Monoclinic Hg4SnTe4Se from first principles

Hg4SnTe4Se was built from Cd4SnTe5 (Imm2; itself made from PbCd4Te5 by substitution) by replacing Cd by Mg, then replacing 20% of the Te by Se in an ordered pattern, then replacing Mg by Hg.

We optimised the atoms and lattice with plane-wave HSE06 in VASP, keeping the symmetry. For comparison we relaxed it with r2SCAN (VASP) and the machine-learned potential PET-OMat-S+D3(BJ).

Computing times, on virtual CPUs of a shared Intel Xeon server
Method | k-points | One run
HSE06 (VASP) | 3×2×3 | not given
r2SCAN (VASP) | 6×4×6 | not given
GLLB-SC (GPAW) | 6×4×6 | 4 min on 8 CPUs
TASK (GPAW) | 6×4×6 | 14 min on 8 CPUs
HSEsol (VASP) | 3×3×3 | not given
PET-OMat-S+D3(BJ) | n/a | under 1 s on 1 CPU
One run is the wall time to compute the 10-atom cell from scratch, at fixed geometry with those k-points, plus any analysis of its bands, orbitals and charges, which differs between methods. Semilocal runs correct the energies, forces and stresses of HSE06 (VASP) for a coarse k-mesh, and a single run's time leaves them out.

Spin-orbit coupling is left out of the properties listed below, though the crystal holds Hg and Te. The HSE06 k-mesh is coarse, which can put its gap about 0.1 eV off.

data_Hg4SnTe4Se
_symmetry_space_group_name_H-M 'Cm'
_symmetry_Int_Tables_number 8
_cell_length_a 23.531
_cell_length_b 4.557
_cell_length_c 6.712
_cell_angle_alpha 90
_cell_angle_beta 100.48
_cell_angle_gamma 90
loop_
_atom_site_label
_atom_site_fract_x
_atom_site_fract_y
_atom_site_fract_z
Hg1 0.6109 0 0.6304
Hg2 0.194 0 0.2347
Hg3 0.7975 0 0.7937
Hg4 0.3952 0 0.3583
Sn1 0.014 0 0.9855
Se1 0.1044 0 0.4184
Te1 0.6983 0 0.9815
Te2 0.2968 0 0.5423
Te3 0.8992 0 0.1074
Te4 0.4898 0 0.698

Sn has 3 Te at 2.96 to 2.97 Å.

At 0 K, PET-OMat-S+D3(BJ) finds almost no stiffness against one strain.

Property | HSE06 | r2SCAN | PET-OMat-S+D3(BJ)
Band gap (eV) | 0.82 | 0.47 | n/a
Formation energy (eV/atom) | −0.225 | −0.162 | −0.089
Volume per atom (Å³) | 35.39 | 35.22 | 34.94
Harmonic-mean electron mass (m_e) | n/a | 0.147 | n/a
Harmonic-mean hole mass (m_e) | n/a | 0.63 | n/a

In HSE06 the gap is indirect.